Relaxed structures: Ge3Si

In Ge3Si, every Ge atom was replaced by Sn or Pb. Each began in the structure of Ge3Si, and the atoms and the lattice relaxed within its symmetry.

Ge3Si (R3m), relaxed in PBE (VASP):
{"group": "R3m", "cell": {"a": 4.012, "c": 19.653}, "sites": [["Ge", "3a", 0, 0, 0], ["Ge", "3a", 0, 0, 0.3767], ["Ge", "3a", 0, 0, 0.8732], ["Si", "3a", 0, 0, 0.5]]}

Sn3Si (R3m), relaxed in r2SCAN (VASP):
{"group": "R3m", "cell": {"a": 4.444, "c": 21.859}, "sites": [["Si", "3a", 0, 0, 0.5], ["Sn", "3a", 0, 0, 0.381], ["Sn", "3a", 0, 0, 0.8696], ["Sn", "3a", 0, 0, 0.9994]]}

Sn3Si (R3m), relaxed in LDA (CP2K):
{"group": "R3m", "cell": {"a": 4.357, "c": 21.393}, "sites": [["Si", "3a", 0, 0, 0.5], ["Sn", "3a", 0, 0, 0.0004], ["Sn", "3a", 0, 0, 0.13], ["Sn", "3a", 0, 0, 0.6196]]}

Pb3Si (R3m), unstable to distortion according to a learned potential, relaxed in r2SCAN (VASP):
{"group": "R3m", "cell": {"a": 4.606, "c": 23.334}, "sites": [["Pb", "3a", 0, 0, 0.0027], ["Pb", "3a", 0, 0, 0.1322], ["Pb", "3a", 0, 0, 0.6148], ["Si", "3a", 0, 0, 0.5004]]}

Pb3Si (R3m), unstable to distortion according to a learned potential, relaxed in LDA (CP2K):
{"group": "R3m", "cell": {"a": 4.474, "c": 22.346}, "sites": [["Pb", "3a", 0, 0, 0.3829], ["Pb", "3a", 0, 0, 0.8689], ["Pb", "3a", 0, 0, 0.9983], ["Si", "3a", 0, 0, 0.4999]]}
